Magnetic moments of BaNi4In2Si4 (I-42m)

The starting structure is that of EuIn2Ir4Ge4 (I-42m), with Ir replaced by Ni, Ge replaced by Si, and Eu replaced by Ba.

Method
VASP relaxed the atoms and the lattice in PBE, with PBE PAW potentials (Si, Ni_pv, In_d, Ba_sv_GW), a 520 eV cutoff, Gaussian smearing of 0.1 eV and 5×5×5 k-points along the computed cell's own vectors. The spins are collinear and spin–orbit coupling is left out, so no moment has an orbital part. An atom's moment is the part within a sphere round it, so the atoms' moments needn't add up to the cell's.

Computing times, on virtual CPUs of a shared Intel Xeon server
Method | k-points | Work | Runs | Total CPU time
PBE (VASP) | 5×5×5 | 1 cell of 11 atoms, relaxed | 5 | 3.9 h
A total includes any relaxation, mostly from another method's geometry, and further runs for band edges, spin states, other properties or references, whose cells and meshes can differ.

The PBE formation energy is against the pure elements, each relaxed by the same method, and has no fitted corrections. In a test on known compounds, such values lay typically 0.05 eV per atom from measured enthalpies, and over 0.18 in one case of ten. It doesn't show whether the crystal is stable against other compounds.

Results
Net spin moment of the 11-atom cell: PBE gives 0.00 μB
Formation energy: PBE gives −0.293 eV/atom
Volume: PBE gives 16.98 Å³ per atom

In PBE the state given has no atom with a moment of 0.1 μB or more, and no gap or one of under 0.1 eV. Its spins started with sizes of 1.5 μB on Ni. The crystal was first relaxed from a start with parallel spins, and two other patterns of signs were then tried at that geometry. Both ended with much the same moments as the first. An order that wasn't tried may lie lower. The relaxation kept the symmetry of the atoms and their starting spins. Any distortions of under 0.02 Å were then averaged out.

Structure
The crystal is tetragonal (I-42m). Its 11-atom cell in extended XYZ format, in Å:
11
Lattice="-3.3892 3.3892 4.0643 3.3892 -3.3892 4.0643 3.3892 3.3892 -4.0643" pbc="T T T"
Si 2.095 2.095 -1.485
Si 1.294 1.294 2.579
Si 1.294 -1.294 5.549
Si -1.294 1.294 5.549
Ni -1.002 1.002 3.167
Ni 1.002 -1.002 3.167
Ni 1.002 1.002 4.962
Ni 2.388 2.388 0.897
In 0 3.389 0
In 3.389 0 0
Ba 0 0 0

Spin moments in μB, in the same order of atoms:
PBE: 0.00 0.00 0.00 0.00 0.00 0.00 0.00 0.00 0.00 0.00 0.00